Relaxed structures: PtGe

The crystal structure of PtGe was changed from Pnma to wurtzite, NiAs type or zinc blende. The composition was held, and the atoms and the lattice relaxed within each structure's symmetry.

PtGe (Pnma), relaxed in vdW-DF-cx (SIESTA):
{"group": "Pnma", "cell": {"a": 5.836, "b": 3.73, "c": 6.119}, "sites": [["Ge", "4c", 0.1852, 0.25, 0.4101], ["Pt", "4c", 0.0023, 0.25, 0.8099]]}

PtGe (P63mc), relaxed in PBEsol (VASP):
{"group": "P6_3mc", "cell": {"a": 3.019, "c": 8.516}, "sites": [["Ge", "2b", "1/3", "2/3", 0.3322], ["Pt", "2b", "1/3", "2/3", 0.0438]]}

PtGe (P63mc), relaxed in LDA (GPAW):
{"group": "P6_3mc", "cell": {"a": 2.998, "c": 8.448}, "sites": [["Ge", "2b", "1/3", "2/3", 0.3322], ["Pt", "2b", "1/3", "2/3", 0.0438]]}

PtGe (P63mc), relaxed in vdW-DF-cx (SIESTA):
{"group": "P6_3mc", "cell": {"a": 3.009, "c": 8.679}, "sites": [["Ge", "2b", "1/3", "2/3", 0.3306], ["Pt", "2b", "1/3", "2/3", 0.0454]]}

PtGe (P63/mmc), relaxed in PBEsol (VASP):
{"group": "P6_3/mmc", "cell": {"a": 3.82, "c": 5.36}, "sites": [["Ge", "2c", "1/3", "2/3", 0.25], ["Pt", "2a", 0, 0, 0]]}

PtGe (P63/mmc), relaxed in vdW-DF-cx (SIESTA):
{"group": "P6_3/mmc", "cell": {"a": 3.858, "c": 5.403}, "sites": [["Ge", "2c", "1/3", "2/3", 0.25], ["Pt", "2a", 0, 0, 0]]}

PtGe (F-43m), unstable to distortion according to a learned potential, relaxed in PBEsol (VASP):
{"group": "F-43m", "cell": {"a": 5.549}, "sites": [["Ge", "4d", 0.25, 0.25, 0.75], ["Pt", "4a", 0, 0, 0]]}

PtGe (F-43m), unstable to distortion according to a learned potential, relaxed in LDA (GPAW):
{"group": "F-43m", "cell": {"a": 5.5}, "sites": [["Ge", "4d", 0.25, 0.25, 0.75], ["Pt", "4a", 0, 0, 0]]}

PtGe (F-43m), unstable to distortion according to a learned potential, relaxed in vdW-DF-cx (SIESTA):
{"group": "F-43m", "cell": {"a": 5.59}, "sites": [["Ge", "4d", 0.25, 0.25, 0.75], ["Pt", "4a", 0, 0, 0]]}
